Relaxed structures: WMo3S2Se6

In WMo3S2Se6, every Mo atom was replaced by V or Sn. Each began in the structure of WMo3S2Se6, and the atoms and the lattice relaxed within its symmetry.

WMo3S2Se6 (P3m1), relaxed in r2SCAN+rVV10 (VASP):
{"group": "P3m1", "cell": {"a": 3.274, "c": 25.904}, "sites": [["Mo", "1b", "1/3", "2/3", 0.1236], ["Mo", "1c", "2/3", "1/3", 0.3785], ["Mo", "1c", "2/3", "1/3", 0.8788], ["S", "1b", "1/3", "2/3", 0.4368], ["S", "1b", "1/3", "2/3", 0.9372], ["Se", "1b", "1/3", "2/3", 0.3135], ["Se", "1b", "1/3", "2/3", 0.8138], ["Se", "1c", "2/3", "1/3", 0.0591], ["Se", "1c", "2/3", "1/3", 0.1881], ["Se", "1c", "2/3", "1/3", 0.5587], ["Se", "1c", "2/3", "1/3", 0.6884], ["W", "1b", "1/3", "2/3", 0.6236]]}

WV3S2Se6 (P3m1), spin-polarized, relaxed in rev-vdW-DF2 (VASP):
{"group": "P3m1", "cell": {"a": 3.275, "c": 25.136}, "sites": [["S", "1b", "1/3", "2/3", 0.4343], ["S", "1b", "1/3", "2/3", 0.9381], ["Se", "1b", "1/3", "2/3", 0.3128], ["Se", "1b", "1/3", "2/3", 0.8168], ["Se", "1c", "2/3", "1/3", 0.0592], ["Se", "1c", "2/3", "1/3", 0.1871], ["Se", "1c", "2/3", "1/3", 0.555], ["Se", "1c", "2/3", "1/3", 0.6901], ["V", "1b", "1/3", "2/3", 0.1231], ["V", "1c", "2/3", "1/3", 0.3785], ["V", "1c", "2/3", "1/3", 0.8825], ["W", "1b", "1/3", "2/3", 0.6225]]}

WSn3S2Se6 (P3m1), unstable to distortion according to a learned potential, relaxed in r2SCAN+rVV10 (VASP):
{"group": "P3m1", "cell": {"a": 3.598, "c": 25.287}, "sites": [["S", "1b", "1/3", "2/3", 0.4431], ["S", "1b", "1/3", "2/3", 0.9395], ["Se", "1b", "1/3", "2/3", 0.3113], ["Se", "1b", "1/3", "2/3", 0.8078], ["Se", "1c", "2/3", "1/3", 0.0552], ["Se", "1c", "2/3", "1/3", 0.1927], ["Se", "1c", "2/3", "1/3", 0.5611], ["Se", "1c", "2/3", "1/3", 0.6855], ["Sn", "1b", "1/3", "2/3", 0.1238], ["Sn", "1c", "2/3", "1/3", 0.3801], ["Sn", "1c", "2/3", "1/3", 0.8767], ["W", "1b", "1/3", "2/3", 0.6233]]}

WSn3S2Se6 (P3m1), unstable to distortion according to a learned potential, relaxed in rev-vdW-DF2 (VASP):
{"group": "P3m1", "cell": {"a": 3.614, "c": 24.675}, "sites": [["S", "1b", "1/3", "2/3", 0.4402], ["S", "1b", "1/3", "2/3", 0.9444], ["Se", "1b", "1/3", "2/3", 0.3011], ["Se", "1b", "1/3", "2/3", 0.8067], ["Se", "1c", "2/3", "1/3", 0.0558], ["Se", "1c", "2/3", "1/3", 0.2016], ["Se", "1c", "2/3", "1/3", 0.5586], ["Se", "1c", "2/3", "1/3", 0.6869], ["Sn", "1b", "1/3", "2/3", 0.1273], ["Sn", "1c", "2/3", "1/3", 0.3754], ["Sn", "1c", "2/3", "1/3", 0.8791], ["W", "1b", "1/3", "2/3", 0.6228]]}

WV3S2Se6 (P3m1), held on the lattice of WMo3S2Se6, spin-polarized, relaxed in r2SCAN+rVV10 (VASP):
{"group": "P3m1", "cell": {"a": 3.274, "c": 25.904}, "sites": [["S", "1b", "1/3", "2/3", 0.4333], ["S", "1b", "1/3", "2/3", 0.9356], ["Se", "1b", "1/3", "2/3", 0.3153], ["Se", "1b", "1/3", "2/3", 0.8177], ["Se", "1c", "2/3", "1/3", 0.0618], ["Se", "1c", "2/3", "1/3", 0.1854], ["Se", "1c", "2/3", "1/3", 0.5578], ["Se", "1c", "2/3", "1/3", 0.6875], ["V", "1b", "1/3", "2/3", 0.1236], ["V", "1c", "2/3", "1/3", 0.3785], ["V", "1c", "2/3", "1/3", 0.8809], ["W", "1b", "1/3", "2/3", 0.6226]]}

WV3S2Se6 (P3m1), held on the lattice of WMo3S2Se6, spin-polarized, relaxed in rev-vdW-DF2 (VASP):
{"group": "P3m1", "cell": {"a": 3.269, "c": 25.736}, "sites": [["S", "1b", "1/3", "2/3", 0.4337], ["S", "1b", "1/3", "2/3", 0.9372], ["Se", "1b", "1/3", "2/3", 0.3147], ["Se", "1b", "1/3", "2/3", 0.8182], ["Se", "1c", "2/3", "1/3", 0.06], ["Se", "1c", "2/3", "1/3", 0.1854], ["Se", "1c", "2/3", "1/3", 0.556], ["Se", "1c", "2/3", "1/3", 0.6884], ["V", "1b", "1/3", "2/3", 0.1227], ["V", "1c", "2/3", "1/3", 0.379], ["V", "1c", "2/3", "1/3", 0.8826], ["W", "1b", "1/3", "2/3", 0.6221]]}
